Relaxed structures: Mo2SSe2Te

One point defect at a time was put into Mo2SSe2Te: S vacancy; Mo-on-Se antisite (site 1 of 2); Mo vacancy (next to 3 Se and 3 Te). The perfect cell has 36 atoms. Its lattice was held, and the atoms relaxed.

Mo2SSe2Te (P-6m2), relaxed in r2SCAN+rVV10:
{"group": "P-6m2", "cell": {"a": 3.325, "c": 26.446}, "sites": [["Mo", "1a", 0, 0, 0], ["Mo", "1b", 0, 0, 0.5], ["Mo", "2i", "2/3", "1/3", 0.2377], ["S", "2i", "2/3", "1/3", 0.0571], ["Se", "2g", 0, 0, 0.1758], ["Se", "2i", "2/3", "1/3", 0.4375], ["Te", "2g", 0, 0, 0.3092]]}

A neutral S vacancy in Mo2SSe2Te (P-6m2), 36-atom cell, spin-polarized, relaxed in r2SCAN+rVV10:
{"group": "P31m", "cell": {"a": 5.759, "c": 26.446}, "sites": [["Mo", "1a", 0, 0, 0.2369], ["Mo", "1a", 0, 0, 0.7627], ["Mo", "2b", "1/3", "2/3", 0.2367], ["Mo", "2b", "1/3", "2/3", 0.7629], ["Mo", "3c", 0, 0.6308, 0.9986], ["Mo", "3c", 0, 0.6667, 0.4999], ["S", "1a", 0, 0, 0.9579], ["S", "2b", "1/3", "2/3", 0.0577], ["S", "2b", "1/3", "2/3", 0.9388], ["Se", "1a", 0, 0, 0.4374], ["Se", "1a", 0, 0, 0.5623], ["Se", "2b", "1/3", "2/3", 0.4374], ["Se", "2b", "1/3", "2/3", 0.5623], ["Se", "3c", 0, 0.667, 0.1749], ["Se", "3c", 0, 0.6675, 0.8247], ["Te", "3c", 0, 0.6664, 0.6913], ["Te", "3c", 0, 0.6665, 0.3083]]}

A neutral S vacancy in Mo2SSe2Te (P-6m2), 36-atom cell, spin-polarized, relaxed in rVV10 (doubtful):
{"group": "P31m", "cell": {"a": 5.848, "c": 26.497}, "sites": [["Mo", "1a", 0, 0, 0.2359], ["Mo", "1a", 0, 0, 0.7637], ["Mo", "2b", "1/3", "2/3", 0.2359], ["Mo", "2b", "1/3", "2/3", 0.7638], ["Mo", "3c", 0, 0.6504, 0], ["Mo", "3c", 0, 0.6667, 0.4999], ["S", "1a", 0, 0, 0.9493], ["S", "2b", "1/3", "2/3", 0.0578], ["S", "2b", "1/3", "2/3", 0.9406], ["Se", "1a", 0, 0, 0.4364], ["Se", "1a", 0, 0, 0.5633], ["Se", "2b", "1/3", "2/3", 0.4364], ["Se", "2b", "1/3", "2/3", 0.5633], ["Se", "3c", 0, 0.6667, 0.173], ["Se", "3c", 0, 0.6674, 0.8266], ["Te", "3c", 0, 0.6664, 0.6911], ["Te", "3c", 0, 0.6667, 0.3086]]}

A neutral Mo-on-Se antisite (site 1 of 2) in Mo2SSe2Te (P-6m2), 36-atom cell, spin-polarized, relaxed in r2SCAN+rVV10:
{"group": "P31m", "cell": {"a": 5.759, "c": 26.446}, "sites": [["Mo", "1a", 0, 0, 0.0037], ["Mo", "1a", 0, 0, 0.1662], ["Mo", "1a", 0, 0, 0.4989], ["Mo", "2b", "1/3", "2/3", 0.0048], ["Mo", "2b", "1/3", "2/3", 0.4989], ["Mo", "3c", 0, 0.3191, 0.232], ["Mo", "3c", 0, 0.3333, 0.7643], ["S", "3c", 0, 0.329, 0.0614], ["S", "3c", 0, 0.335, 0.9475], ["Se", "1a", 0, 0, 0.8263], ["Se", "2b", "1/3", "2/3", 0.1707], ["Se", "2b", "1/3", "2/3", 0.8262], ["Se", "3c", 0, 0.3332, 0.5614], ["Se", "3c", 0, 0.3335, 0.4364], ["Te", "1a", 0, 0, 0.3066], ["Te", "1a", 0, 0, 0.6927], ["Te", "2b", "1/3", "2/3", 0.3051], ["Te", "2b", "1/3", "2/3", 0.6927]]}

A neutral Mo-on-Se antisite (site 1 of 2) in Mo2SSe2Te (P-6m2), 36-atom cell, spin-polarized, relaxed in rVV10:
{"group": "P31m", "cell": {"a": 5.848, "c": 26.497}, "sites": [["Mo", "1a", 0, 0, 0.0026], ["Mo", "1a", 0, 0, 0.1666], ["Mo", "1a", 0, 0, 0.4995], ["Mo", "2b", "1/3", "2/3", 0.0035], ["Mo", "2b", "1/3", "2/3", 0.4996], ["Mo", "3c", 0, 0.3157, 0.2319], ["Mo", "3c", 0, 0.3333, 0.7645], ["S", "3c", 0, 0.3295, 0.0607], ["S", "3c", 0, 0.3348, 0.9457], ["Se", "1a", 0, 0, 0.8275], ["Se", "2b", "1/3", "2/3", 0.17], ["Se", "2b", "1/3", "2/3", 0.8274], ["Se", "3c", 0, 0.3331, 0.563], ["Se", "3c", 0, 0.3337, 0.436], ["Te", "1a", 0, 0, 0.3089], ["Te", "1a", 0, 0, 0.6918], ["Te", "2b", "1/3", "2/3", 0.3065], ["Te", "2b", "1/3", "2/3", 0.6918]]}

A neutral Mo vacancy (next to 3 Se and 3 Te) in Mo2SSe2Te (P-6m2), 36-atom cell, spin-polarized, relaxed in r2SCAN+rVV10:
{"group": "P31m", "cell": {"a": 5.759, "c": 26.446}, "sites": [["Mo", "1a", 0, 0, 0.7633], ["Mo", "2b", "1/3", "2/3", 0.2314], ["Mo", "2b", "1/3", "2/3", 0.7633], ["Mo", "3c", 0, 0.6663, 0.5007], ["Mo", "3c", 0, 0.6664, 0.0011], ["S", "1a", 0, 0, 0.0579], ["S", "1a", 0, 0, 0.9439], ["S", "2b", "1/3", "2/3", 0.0583], ["S", "2b", "1/3", "2/3", 0.9439], ["Se", "1a", 0, 0, 0.4382], ["Se", "1a", 0, 0, 0.5631], ["Se", "2b", "1/3", "2/3", 0.4382], ["Se", "2b", "1/3", "2/3", 0.5632], ["Se", "3c", 0, 0.6667, 0.8252], ["Se", "3c", 0, 0.6704, 0.1746], ["Te", "3c", 0, 0.6667, 0.6917], ["Te", "3c", 0, 0.6751, 0.3067]]}

A neutral Mo vacancy (next to 3 Se and 3 Te) in Mo2SSe2Te (P-6m2), 36-atom cell, spin-polarized, relaxed in rVV10:
{"group": "P31m", "cell": {"a": 5.848, "c": 26.497}, "sites": [["Mo", "1a", 0, 0, 0.7637], ["Mo", "2b", "1/3", "2/3", 0.2309], ["Mo", "2b", "1/3", "2/3", 0.7637], ["Mo", "3c", 0, 0.6662, 0.5009], ["Mo", "3c", 0, 0.6664, 0.0007], ["S", "1a", 0, 0, 0.058], ["S", "1a", 0, 0, 0.9429], ["S", "2b", "1/3", "2/3", 0.0585], ["S", "2b", "1/3", "2/3", 0.9429], ["Se", "1a", 0, 0, 0.4374], ["Se", "1a", 0, 0, 0.5643], ["Se", "2b", "1/3", "2/3", 0.4374], ["Se", "2b", "1/3", "2/3", 0.5644], ["Se", "3c", 0, 0.6666, 0.8266], ["Se", "3c", 0, 0.6723, 0.1735], ["Te", "3c", 0, 0.6667, 0.6911], ["Te", "3c", 0, 0.6734, 0.3076]]}
